Computed properties of Ba2V2Se2OF2 (I4/mmm)

The starting structure is a calculated one from the Open Quantum Materials Database.

Our DFT code relaxed the cell in r2SCAN, with our DFT code's soft PAW datasets, plane waves to 500 eV, Gaussian smearing of 0.1 eV. A copy was also relaxed with the hybrid HSE06 (our DFT code) and PBEsol (our DFT code).

Computing times, on virtual CPUs of a shared AMD EPYC server
Method | k-points | One run
r2SCAN (our DFT code) | 7×7×7 | 98 s on 1 CPU
r2SCAN (GPAW) | 7×7×7 | not given
PBEsol (our DFT code) | 7×7×7 | 61 s on 1 CPU
r2SCAN (our DFT code, second run) | 7×7×7 | 58 s on 1 CPU
HSE06 (our DFT code) | 7×7×7 | 51 s on 16 CPUs
PBEsol+DMFT (w2dynamics) | 8×8×8 | not given
One run is the wall time to compute the 9-atom cell from scratch, at fixed geometry with those k-points, plus any analysis of its bands, orbitals and charges, which differs between methods. DMFT's k-points and times are for primitive cells, which can have fewer atoms, and one run covers its bands and all the iterations of its loop.

The density of states is a broadened average over interpolated bands, and can be 20% or more from the value at the Fermi level itself. Bulk Ba2V2Se2OF2 was computed with parallel spins. At its relaxed geometry under PBEsol, the lower of two antiparallel starts ends about 110 meV per magnetic atom lower, so the moment, gap and stability given are not the ground state's. That test may not hold for r2SCAN, which finds much larger moments.

Property | r2SCAN | HSE06 | PBEsol
Band gap (eV) | 0.34 | 1.62 | 0.00
Formation energy (eV/atom) | −2.597 | −2.674 | −2.267
Spin moment per atom (μB) | 0.67 | 0.67 | 0.26
Volume per atom (Å³) | 19.39 | 19.47 | 17.76
Bulk modulus (GPa) | n/a | 67 | 80
Density of states at E_F (states/eV per atom) | n/a | n/a | 0.45

In r2SCAN the valence edge is mainly V d; the conduction edge is mainly Ba d and V d. LDA in the program VASP disagrees on the spin moment per atom, giving 0.00 μB. Dynamical mean-field theory (PBEsol+DMFT in w2dynamics; U = 5.8 eV and J = 0.64 eV on V d; a static U of 12 eV on F p and 8 eV on O p and 3 eV on Se p) describes the paramagnet at 600 K. Such results depend on U and J, and a gap is typically 0.6 eV off. The paramagnet is an insulator, whose states are 84% V d just below the gap and 80% just above. It has a gap of about 1.7 eV and unscreened d moments of up to 2.9 μB.

At 0 K, PBEsol finds no imaginary vibration at the zone centre.

The crystal is tetragonal (I4/mmm). Its primitive cell in POSCAR format:
Ba2V2Se2OF2
1.0
0 -4.2857 0
-4.2857 0 0
2.1428 -2.1428 -9.502
O F V Se Ba
1 2 2 2 2
Direct
0 0 0
0.75 0.75 0.5
0.25 0.25 0.5
0.5 0 0
0 0.5 0
0.4095 0.5905 0.181
0.5905 0.4095 0.819
0.169 0.831 0.662
0.831 0.169 0.338